Relaxed structures: NbMoSe4

One point defect at a time was put into NbMoSe4: Mo-on-Nb antisite; Mo vacancy; O interstitial. The perfect cell has 24 atoms. Its lattice was held, and the atoms relaxed.

A neutral Mo-on-Nb antisite in NbMoSe4 (P-6m2), 24-atom cell, relaxed in PBE+D3(BJ) (VASP):
{"group": "P-6m2", "cell": {"a": 6.727, "c": 12.295}, "sites": [["Mo", "1a", 0, 0, 0], ["Mo", "1b", 0, 0, 0.5], ["Mo", "3j", 0.0001, 0.5001, 0], ["Nb", "3k", 0.5058, 0.0116, 0.5], ["Se", "2h", "1/3", "2/3", 0.1335], ["Se", "2i", "2/3", "1/3", 0.3573], ["Se", "6n", 0.1656, 0.3311, 0.3653], ["Se", "6n", 0.3331, 0.1665, 0.1333]]}

A neutral Mo vacancy in NbMoSe4 (P-6m2), 24-atom cell, relaxed in PBE+D3(BJ) (VASP):
{"group": "P-6m2", "cell": {"a": 6.727, "c": 12.295}, "sites": [["Mo", "3j", 0.5, 0.0001, 0], ["Nb", "1b", 0, 0, 0.5], ["Nb", "3k", 0.5052, 0.0104, 0.5], ["Se", "2h", "1/3", "2/3", 0.1338], ["Se", "2i", "2/3", "1/3", 0.3556], ["Se", "6n", 0.1673, 0.3346, 0.3632], ["Se", "6n", 0.3258, 0.1629, 0.1291]]}

A neutral O interstitial in NbMoSe4 (P-6m2), 24-atom cell, relaxed in PBE+D3(BJ) (VASP):
25
Lattice="6.7271 0 0 -3.3636 5.8258 0 0 0 12.2949" pbc="T T T"
Se 1.74 0.936 1.602
Se 5.104 0.937 1.61
Se 0.024 3.87 1.555
Se 3.423 3.851 1.602
Se 3.327 1.963 4.436
Se 0.206 2.353 4.363
Se 1.429 4.471 4.363
Se -1.737 4.887 4.517
O 5.329 0.807 5.747
Nb 3.403 0.016 6.174
Nb 5.051 2.87 6.174
Nb 1.827 2.829 6.364
Nb -3.192 5.727 6.363
Se 0.127 1.904 7.975
Se 3.492 1.868 7.992
Se -1.505 4.753 7.965
Se 1.778 4.764 7.975
Se 1.735 0.944 10.623
Se 5.11 0.934 10.621
Se 0.064 3.847 10.63
Se 3.413 3.851 10.623
Mo -1.635 2.874 12.243
Mo 0.057 5.805 12.243
Mo 1.736 2.882 12.262
Mo -3.306 5.792 12.256
